Relaxed structures: Cd5S3Te2

Films of Cd5S3Te2 with (100) faces were cut to different thicknesses. Each has the bulk's composition, and bare surfaces. Indices refer to the conventional cell of the ordered crystal (Imm2). On the cubic axes of the simpler crystal in which S and Te aren't told apart, (100) is of the type {110}. The in-plane lattice was held at the bulk's, and all atoms relaxed.

Cd5S3Te2 (Imm2), relaxed in r2SCAN+D3(BJ)-ATM:
{"group": "Imm2", "cell": {"a": 4.331, "b": 21.767, "c": 6.055}, "sites": [["Cd", "2b", 0, 0.5, 0.9752], ["Cd", "4d", 0, 0.0906, 0.9787], ["Cd", "4d", 0, 0.3108, 0.0368], ["S", "2a", 0, 0, 0.2475], ["S", "4d", 0, 0.4104, 0.2509], ["Te", "4d", 0, 0.1956, 0.2473]]}

The (100) surface of Cd5S3Te2 (Imm2), 4.3 Å film, relaxed in HSE06:
20
Lattice="6.1045 0 0 0 21.8749 0 0 0 15.1514" pbc="T T F"
Te 1.739 4.421 5.994
Te 1.739 17.454 5.994
S 1.782 0 6.367
S 1.765 8.833 6.588
S 1.765 13.042 6.588
Cd 2.859 2.124 7.072
Cd 2.859 19.751 7.072
Cd 2.774 6.664 7.281
Cd 2.774 15.211 7.281
Cd 2.836 10.937 7.353
Cd 5.888 0 7.798
Cd 5.826 4.273 7.871
Cd 5.826 17.602 7.871
Cd 5.911 8.814 8.079
Cd 5.911 13.061 8.079
S 4.817 2.105 8.564
S 4.817 19.77 8.564
S 4.835 10.937 8.784
Te 4.791 6.516 9.158
Te 4.791 15.359 9.158

The (100) surface of Cd5S3Te2 (Imm2), 4.3 Å film, relaxed in PBEsol:
20
Lattice="6.034 0 0 0 21.6328 0 0 0 15.1514" pbc="T T F"
Te 1.722 4.381 5.987
Te 1.722 17.252 5.987
S 1.765 0 6.312
S 1.743 8.744 6.586
S 1.743 12.888 6.586
Cd 2.827 2.1 7.069
Cd 2.827 19.533 7.069
Cd 2.735 6.593 7.306
Cd 2.735 15.04 7.306
Cd 2.808 10.816 7.403
Cd 5.825 0 7.748
Cd 5.752 4.223 7.845
Cd 5.752 17.409 7.845
Cd 5.844 8.717 8.082
Cd 5.844 12.916 8.082
S 4.76 2.072 8.566
S 4.76 19.561 8.566
S 4.782 10.816 8.839
Te 4.739 6.436 9.164
Te 4.739 15.197 9.164

The (100) surface of Cd5S3Te2 (Imm2), 4.3 Å film, relaxed in r2SCAN:
20
Lattice="6.0853 0 0 0 21.8565 0 0 0 15.1514" pbc="T T F"
Te 1.738 4.426 5.976
Te 1.738 17.431 5.976
S 1.784 0 6.333
S 1.763 8.828 6.592
S 1.763 13.029 6.592
Cd 2.844 2.126 7.068
Cd 2.844 19.73 7.068
Cd 2.761 6.656 7.301
Cd 2.761 15.2 7.301
Cd 2.823 10.928 7.39
Cd 5.866 0 7.761
Cd 5.804 4.272 7.85
Cd 5.804 17.584 7.85
Cd 5.887 8.802 8.083
Cd 5.887 13.054 8.083
S 4.805 2.101 8.56
S 4.805 19.756 8.56
S 4.826 10.928 8.818
Te 4.781 6.502 9.176
Te 4.781 15.354 9.176

The (100) surface of Cd5S3Te2 (Imm2), 6.5 Å film, relaxed in HSE06:
30
Lattice="6.1045 0 0 0 21.8749 0 0 0 17.3027" pbc="T T F"
Te 1.483 4.288 6.118
Te 1.483 17.587 6.118
S 1.676 0 6.526
S 1.576 8.9 6.465
S 1.576 12.975 6.465
Cd 2.65 6.699 6.794
Cd 2.65 15.175 6.794
Cd 2.944 2.09 6.922
Cd 2.897 10.937 6.938
Cd 2.944 19.784 6.922
Cd 0.261 0 8.651
S 4.784 2.074 8.651
Cd 0.175 4.188 8.651
Te 4.734 6.586 8.651
Cd 0.256 8.909 8.651
S 4.754 10.937 8.651
Cd 0.256 12.966 8.651
Te 4.734 15.289 8.651
Cd 0.175 17.687 8.651
S 4.784 19.8 8.651
Cd 2.944 2.09 10.381
Cd 2.897 10.937 10.364
Cd 2.944 19.784 10.381
Cd 2.65 6.699 10.509
Cd 2.65 15.175 10.509
S 1.676 0 10.777
S 1.576 8.9 10.838
S 1.576 12.975 10.838
Te 1.483 4.288 11.185
Te 1.483 17.587 11.185

The (100) surface of Cd5S3Te2 (Imm2), 6.5 Å film, relaxed in PBEsol:
30
Lattice="6.034 0 0 0 21.6328 0 0 0 17.3027" pbc="T T F"
Te 1.457 4.24 6.126
Te 1.457 17.393 6.126
S 1.643 0 6.518
S 1.542 8.806 6.457
S 1.542 12.827 6.457
Cd 2.604 6.627 6.848
Cd 2.604 15.006 6.848
Cd 2.898 2.07 6.974
Cd 2.853 10.816 6.992
Cd 2.898 19.562 6.974
Cd 0.285 0 8.651
S 4.752 2.048 8.651
Cd 0.205 4.135 8.651
Te 4.701 6.508 8.651
Cd 0.281 8.808 8.651
S 4.723 10.816 8.651
Cd 0.281 12.825 8.651
Te 4.701 15.125 8.651
Cd 0.205 17.498 8.651
S 4.752 19.585 8.651
Cd 2.898 2.07 10.329
Cd 2.853 10.816 10.311
Cd 2.898 19.562 10.329
Cd 2.604 6.627 10.454
Cd 2.604 15.006 10.454
S 1.643 0 10.785
S 1.542 8.806 10.845
S 1.542 12.827 10.845
Te 1.457 4.24 11.176
Te 1.457 17.393 11.176

The (100) surface of Cd5S3Te2 (Imm2), 6.5 Å film, relaxed in r2SCAN:
30
Lattice="6.0853 0 0 0 21.8565 0 0 0 17.3027" pbc="T T F"
Te 1.474 4.281 6.106
Te 1.474 17.576 6.106
S 1.668 0 6.514
S 1.563 8.895 6.452
S 1.563 12.962 6.452
Cd 2.626 6.692 6.813
Cd 2.626 15.165 6.813
Cd 2.93 2.091 6.941
Cd 2.93 19.765 6.941
Cd 2.882 10.928 6.957
Cd 0.276 0 8.651
S 4.784 2.07 8.651
Cd 0.197 4.181 8.651
Te 4.728 6.578 8.651
Cd 0.269 8.902 8.651
S 4.751 10.928 8.651
Cd 0.269 12.955 8.651
Te 4.728 15.279 8.651
Cd 0.197 17.676 8.651
S 4.784 19.786 8.651
Cd 2.882 10.928 10.345
Cd 2.93 2.091 10.362
Cd 2.93 19.765 10.362
Cd 2.626 6.692 10.489
Cd 2.626 15.165 10.489
S 1.668 0 10.788
S 1.563 8.895 10.85
S 1.563 12.962 10.85
Te 1.474 4.281 11.196
Te 1.474 17.576 11.196

The (100) surface of Cd5S3Te2 (Imm2), 8.6 Å film, relaxed in HSE06:
40
Lattice="6.1045 0 0 0 21.8749 0 0 0 19.4541" pbc="T T F"
Te 1.517 4.293 5.992
Te 1.517 17.582 5.992
S 1.647 0 6.495
S 1.599 8.928 6.474
S 1.599 12.947 6.474
Cd 2.589 6.694 6.87
Cd 2.589 15.181 6.87
Cd 2.855 2.1 7.031
Cd 2.855 19.775 7.031
Cd 2.902 10.937 7.122
Cd 0.022 4.19 8.373
Cd 0.022 17.685 8.373
Cd 0.146 0 8.498
Cd 0.202 8.908 8.557
Cd 0.202 12.967 8.557
S 4.714 2.066 8.702
Te 4.677 6.608 8.703
Te 4.677 15.267 8.703
S 4.714 19.809 8.702
S 4.739 10.937 8.806
S 1.687 0 10.648
Te 1.624 4.329 10.751
S 1.662 8.871 10.752
S 1.662 13.004 10.752
Te 1.624 17.546 10.751
Cd 3.255 2.029 10.897
Cd 3.255 19.846 10.897
Cd 3.198 10.937 10.956
Cd 3.074 6.748 11.081
Cd 3.074 15.127 11.081
Cd 5.954 0 12.332
Cd 5.908 8.837 12.424
Cd 5.908 13.038 12.424
Cd 5.641 4.244 12.584
Cd 5.641 17.631 12.584
S 4.652 2.01 12.98
S 4.699 10.937 12.959
S 4.652 19.865 12.98
Te 4.569 6.644 13.462
Te 4.569 15.231 13.462

The (100) surface of Cd5S3Te2 (Imm2), 8.6 Å film, relaxed in PBEsol:
40
Lattice="6.034 0 0 0 21.6328 0 0 0 19.4541" pbc="T T F"
Te 1.499 4.246 6.011
Te 1.499 17.387 6.011
S 1.619 0 6.494
S 1.57 8.838 6.475
S 1.57 12.795 6.475
Cd 2.537 6.623 6.937
Cd 2.537 15.01 6.937
Cd 2.803 2.08 7.098
Cd 2.803 19.553 7.098
Cd 2.855 10.816 7.195
Cd 0.035 4.138 8.377
Cd 0.035 17.495 8.377
Cd 0.158 0 8.502
Cd 0.215 8.806 8.562
Cd 0.215 12.826 8.562
S 4.671 2.041 8.726
Te 4.632 6.531 8.725
Te 4.632 15.102 8.725
S 4.671 19.592 8.726
S 4.7 10.816 8.834
S 1.683 0 10.62
Te 1.615 4.286 10.729
S 1.654 8.776 10.728
S 1.654 12.857 10.728
Te 1.615 17.347 10.729
Cd 3.232 2.01 10.892
Cd 3.232 19.623 10.892
Cd 3.175 10.816 10.952
Cd 3.052 6.679 11.078
Cd 3.052 14.954 11.078
Cd 5.872 0 12.259
Cd 5.82 8.737 12.356
Cd 5.82 12.896 12.356
Cd 5.554 4.194 12.517
Cd 5.554 17.439 12.517
S 4.587 1.978 12.979
S 4.636 10.816 12.96
S 4.587 19.655 12.979
Te 4.516 6.57 13.443
Te 4.516 15.062 13.443

The (100) surface of Cd5S3Te2 (Imm2), 8.6 Å film, relaxed in r2SCAN:
40
Lattice="6.0853 0 0 0 21.8565 0 0 0 19.4541" pbc="T T F"
Te 1.51 4.286 5.98
Te 1.51 17.57 5.98
S 1.642 0 6.481
S 1.591 8.926 6.458
S 1.591 12.931 6.458
Cd 2.558 6.686 6.893
Cd 2.558 15.17 6.893
Cd 2.834 2.102 7.058
Cd 2.834 19.755 7.058
Cd 2.886 10.928 7.15
Cd 0.032 4.184 8.368
Cd 0.032 17.673 8.368
Cd 0.154 0 8.492
Cd 0.213 8.903 8.552
Cd 0.213 12.954 8.552
S 4.708 2.062 8.713
Te 4.668 6.604 8.703
Te 4.668 15.253 8.703
S 4.708 19.794 8.713
S 4.733 10.928 8.82
S 1.691 0 10.634
S 1.665 8.866 10.741
S 1.665 12.991 10.741
Te 1.625 4.324 10.751
Te 1.625 17.532 10.751
Cd 3.255 2.026 10.902
Cd 3.255 19.831 10.902
Cd 3.196 10.928 10.963
Cd 3.075 6.744 11.086
Cd 3.075 15.112 11.086
Cd 5.929 0 12.304
Cd 5.877 8.826 12.396
Cd 5.877 13.03 12.396
Cd 5.6 4.242 12.561
Cd 5.6 17.615 12.561
S 4.633 2.002 12.996
S 4.684 10.928 12.973
S 4.633 19.854 12.996
Te 4.553 6.642 13.474
Te 4.553 15.215 13.474

The (100) surface of Cd5S3Te2 (Imm2), 8.6 Å film, relaxed in r2SCAN+D3(BJ)-ATM:
40
Lattice="6.0562 0 0 0 21.7643 0 0 0 19.4541" pbc="T T F"
Te 1.499 4.267 5.978
Te 1.499 17.498 5.978
S 1.63 0 6.478
S 1.579 8.89 6.452
S 1.579 12.875 6.452
Cd 2.545 6.657 6.903
Cd 2.545 15.108 6.903
Cd 2.821 2.094 7.069
Cd 2.821 19.67 7.069
Cd 2.876 10.882 7.157
Cd 0.034 4.166 8.367
Cd 0.034 17.599 8.367
Cd 0.155 0 8.492
Cd 0.214 8.865 8.55
Cd 0.214 12.9 8.55
S 4.686 2.054 8.723
Te 4.646 6.575 8.712
Te 4.646 15.189 8.712
S 4.686 19.711 8.723
S 4.712 10.882 8.828
S 1.684 0 10.626
Te 1.618 4.307 10.742
S 1.658 8.829 10.731
S 1.658 12.936 10.731
Te 1.618 17.457 10.742
Cd 3.242 2.017 10.905
Cd 3.242 19.747 10.905
Cd 3.183 10.882 10.962
Cd 3.062 6.717 11.088
Cd 3.062 15.048 11.088
Cd 5.904 0 12.297
Cd 5.849 8.788 12.385
Cd 5.849 12.977 12.385
Cd 5.573 4.225 12.552
Cd 5.573 17.539 12.552
S 4.607 1.993 13.002
S 4.658 10.882 12.976
S 4.607 19.772 13.002
Te 4.527 6.615 13.476
Te 4.527 15.149 13.476
